Crystal record: PdNi2Co2In (P3m1)

PdNi2Co2In was modelled from PdNi2Cu2In (P3m1; itself made from Ni2In by substitution) by replacing Cu by Co.

PBEsol: plane-wave DFT (VASP), gave the structure
SevenNet-l3i5: machine-learned potential, relaxed for itself

Computing times, on virtual CPUs of a shared Intel Xeon server
Method | k-points | One run
PBEsol (VASP) | 10×10×7 | 2.7 min on 2 CPUs
SevenNet-l3i5 | n/a | under 1 s on 1 CPU
One run is the wall time to compute the 6-atom cell from scratch, at fixed geometry with those k-points, plus any analysis of its bands, orbitals and charges, which differs between methods.

A machine-learned potential finds that this structure, once disturbed, distorts and gains at least 47 meV per atom. Optical values are for the mean permittivity over polarisations, from direct transitions, broadened by 0.1 eV or more, and lack excitons, local fields and phonons. They have a k-mesh of their own (16×16×12), which can leave them a few per cent off. Free electrons have Gaussian fillings of 0.2 eV here, and an assumed damping of 0.1 eV. In tests on known metals, the reflectance of orange or red light was typically 5 points off, but up to 30 in coloured ones such as copper and gold. In tests on known crystals, the index and extinction at 193 nm were typically 0.1 off, and at times 0.6. The density of states is a broadened average over interpolated bands, and can be 20% or more from the value at the Fermi level itself. The spins were started parallel, and another order may lie lower.

data_PdNi2Co2In
_symmetry_space_group_name_H-M 'P3m1'
_symmetry_Int_Tables_number 156
_cell_length_a 4.117
_cell_length_b 4.117
_cell_length_c 5.187
_cell_angle_alpha 90
_cell_angle_beta 90
_cell_angle_gamma 120
loop_
_atom_site_label
_atom_site_fract_x
_atom_site_fract_y
_atom_site_fract_z
Ni1 0.3333 0.6667 0.5107
Ni2 0 0 0.8505
Co1 0.3333 0.6667 0.0336
Co2 0.6667 0.3333 0.1322
Pd1 0 0 0.3253
In1 0.6667 0.3333 0.6477

Formation energy (eV/atom): PBEsol gives 0.072, SevenNet-l3i5 gives 0.075
Spin moment per atom (μB): PBEsol gives 0.62
Volume per atom (Å³): PBEsol gives 12.69, SevenNet-l3i5 gives 13.38
Reflectance at 589 nm (%): PBEsol gives 63.0
Refractive index at 589 nm: PBEsol gives 2.39
Extinction coefficient at 193 nm: PBEsol gives 1.78
Density of states at E_F (states/eV per atom): PBEsol gives 0.99

It has no band gap in PBEsol, and the states at the Fermi level are mainly Co d and Ni d.

At 0 K, SevenNet-l3i5 finds almost no stiffness against one strain. In PBEsol it is unstable against its elements.